Relaxed structures: MgIn2VO6

One point defect at a time was put into MgIn2VO6: Mg vacancy; V-on-Mg antisite; Mg-on-In antisite (site 2 of 2). The perfect cell has 40 atoms. Its lattice was held, and the atoms relaxed.

A neutral Mg vacancy in MgIn2VO6 (R3), 40-atom cell, spin-polarized, relaxed in r2SCAN:
{"group": "R3", "cell": {"a": 10.541, "c": 13.943}, "sites": [["In", "3a", 0, 0, 0.2167], ["In", "3a", 0, 0, 0.7147], ["In", "9b", 0.01, 0.5036, 0.2147], ["In", "9b", 0.1687, 0.8312, 0.0544], ["Mg", "9b", 0.1667, 0.3362, 0.8317], ["O", "9b", 0.016, 0.8579, 0.9416], ["O", "9b", 0.0239, 0.356, 0.9356], ["O", "9b", 0.0252, 0.6824, 0.4388], ["O", "9b", 0.037, 0.1943, 0.428], ["O", "9b", 0.1465, 0.6717, 0.9391], ["O", "9b", 0.1468, 0.0086, 0.0991], ["O", "9b", 0.1543, 0.4738, 0.4352], ["O", "9b", 0.1787, 0.1541, 0.6166], ["V", "3a", 0, 0, 0.9988], ["V", "9b", 0.0044, 0.5008, 0.005]]}

A neutral V-on-Mg antisite in MgIn2VO6 (R3), 40-atom cell, spin-polarized, relaxed in r2SCAN:
{"group": "R3", "cell": {"a": 10.541, "c": 13.943}, "sites": [["In", "3a", 0, 0, 0.2172], ["In", "3a", 0, 0, 0.7211], ["In", "9b", 0.004, 0.5038, 0.7192], ["In", "9b", 0.1659, 0.8314, 0.5524], ["Mg", "9b", 0.0022, 0.4998, 0.5015], ["O", "9b", 0.0039, 0.812, 0.2726], ["O", "9b", 0.0227, 0.1723, 0.434], ["O", "9b", 0.0233, 0.3515, 0.9398], ["O", "9b", 0.0242, 0.8551, 0.9379], ["O", "9b", 0.0293, 0.6809, 0.4344], ["O", "9b", 0.1524, 0.0151, 0.1024], ["O", "9b", 0.1535, 0.4675, 0.4326], ["O", "9b", 0.1599, 0.139, 0.6011], ["V", "3a", 0, 0, 0.0062], ["V", "3a", 0, 0, 0.5056], ["V", "9b", 0.0031, 0.5004, 0.0054]]}

A neutral V-on-Mg antisite in MgIn2VO6 (R3), 40-atom cell, spin-polarized, relaxed in PBEsol:
{"group": "R3", "cell": {"a": 10.552, "c": 13.874}, "sites": [["In", "3a", 0, 0, 0.2762], ["In", "3a", 0, 0, 0.7795], ["In", "9b", 0.0024, 0.5026, 0.7801], ["In", "9b", 0.1652, 0.8314, 0.6136], ["Mg", "9b", 0.0007, 0.4998, 0.4981], ["O", "9b", 0.0006, 0.809, 0.729], ["O", "9b", 0.0013, 0.3121, 0.7269], ["O", "9b", 0.0126, 0.1505, 0.8991], ["O", "9b", 0.0151, 0.6983, 0.2341], ["O", "9b", 0.0172, 0.1984, 0.2331], ["O", "9b", 0.0241, 0.8622, 0.4001], ["O", "9b", 0.1668, 0.1421, 0.0614], ["O", "9b", 0.1712, 0.0264, 0.5661], ["V", "3a", 0, 0, 0.4932], ["V", "3a", 0, 0, 0.9924], ["V", "9b", 0.1665, 0.3342, 0.3277]]}

A neutral Mg-on-In antisite (site 2 of 2) in MgIn2VO6 (R3), 40-atom cell, spin-polarized, relaxed in r2SCAN:
{"group": "R3", "cell": {"a": 10.541, "c": 13.943}, "sites": [["In", "3a", 0, 0, 0.7208], ["In", "9b", 0.1644, 0.3373, 0.0479], ["In", "9b", 0.1675, 0.3403, 0.5519], ["Mg", "3a", 0, 0, 0.0003], ["Mg", "3a", 0, 0, 0.2208], ["Mg", "9b", 0.1664, 0.3374, 0.3315], ["O", "9b", 0.0194, 0.8603, 0.4419], ["O", "9b", 0.0238, 0.356, 0.4388], ["O", "9b", 0.0271, 0.681, 0.9349], ["O", "9b", 0.0333, 0.184, 0.936], ["O", "9b", 0.144, 0.669, 0.4402], ["O", "9b", 0.1457, 0.0071, 0.5997], ["O", "9b", 0.158, 0.4772, 0.933], ["O", "9b", 0.1653, 0.1449, 0.1075], ["V", "3a", 0, 0, 0.5035], ["V", "9b", 0.1684, 0.8205, 0.8386]]}

A neutral Mg-on-In antisite (site 2 of 2) in MgIn2VO6 (R3), 40-atom cell, spin-polarized, relaxed in PBEsol:
{"group": "R3", "cell": {"a": 10.552, "c": 13.874}, "sites": [["In", "3a", 0, 0, 0.2791], ["In", "9b", 0.0032, 0.5007, 0.7798], ["In", "9b", 0.0038, 0.5007, 0.2828], ["Mg", "3a", 0, 0, 0.0005], ["Mg", "3a", 0, 0, 0.7828], ["Mg", "9b", 0.1658, 0.3347, 0.3339], ["O", "9b", 0.0122, 0.1495, 0.3997], ["O", "9b", 0.0141, 0.6513, 0.3999], ["O", "9b", 0.0173, 0.1919, 0.7361], ["O", "9b", 0.0227, 0.8564, 0.8935], ["O", "9b", 0.0255, 0.3563, 0.8944], ["O", "9b", 0.144, 0.6697, 0.8919], ["O", "9b", 0.1654, 0.1407, 0.5606], ["O", "9b", 0.1797, 0.4814, 0.7305], ["V", "3a", 0, 0, 0.4938], ["V", "9b", 0.0124, 0.5078, 0.4946]]}
